Crystal record: VZrS4 (I-4)

This crystal was derived from VSnS4 (I-4; itself made from SnS2 by substitution) by replacing Sn by Zr.

VASP relaxed the cell in r2SCAN, with PBE PAW potentials (S, V_sv, Zr_sv), a 500 eV cutoff, Gaussian smearing of 0.1 eV. That geometry also served for the hybrid HSE06 (VASP). A copy was also relaxed with PBEsol (VASP).

Computing times, on virtual CPUs of a shared Intel Xeon server
Method | k-points | One run
r2SCAN (VASP) | 9×9×9 | 3.3 min on 16 CPUs
PBEsol (VASP) | 9×9×9 | 2.1 min on 8 CPUs
HSE06 (VASP) | 8×8×8 | 71 min on 16 CPUs
One run is the wall time to compute the 6-atom cell from scratch, at fixed geometry with those k-points, plus any analysis of its bands, orbitals and charges, which differs between methods. HSE06 (VASP) takes its exact exchange from every second k-point along each axis.

The formation energy's elemental references include the S8 molecule. The density of states is a broadened average over interpolated bands, and can be 20% or more from the value at the Fermi level itself. Bulk VZrS4 was computed with parallel spins. At its relaxed geometry under PBEsol, one antiparallel start ends about 15 meV per magnetic atom higher, and no other order was tried. That test may not hold for r2SCAN, which finds much larger moments.

The crystal is tetragonal (I-4). Its primitive cell in extended XYZ format, in Å:
6
Lattice="-2.8027 2.8027 5.1509 2.8027 -2.8027 5.1509 2.8027 2.8027 -5.1509" pbc="T T T"
S 1.481 1.549 6.403
S 1.549 -1.481 3.899
S 1.322 1.254 1.252
S 1.254 4.284 -1.252
V 0 0 0
Zr 0 2.803 2.575

Property | Method and value
Band gap (eV) | r2SCAN gives 0.18, HSE06 gives 1.61, PBEsol gives 0.00
Formation energy (eV/atom) | r2SCAN gives −1.103, PBEsol gives −0.849
Spin moment per atom (μB) | r2SCAN gives 0.17, HSE06 gives 0.17, PBEsol gives 0.16
Volume per atom (Å³) | r2SCAN gives 26.97, PBEsol gives 24.26
Density of states at E_F (states/eV per atom) | PBEsol gives 0.65

The r2SCAN gap is so narrow that the bands may be crossed or inverted. PBEsol+DMFT in the program w2dynamics has no result, as its self-consistent loop didn't settle.

At 0 K, the machine-learned potential PET-OMat-S finds no imaginary vibration in a supercell of 48 atoms.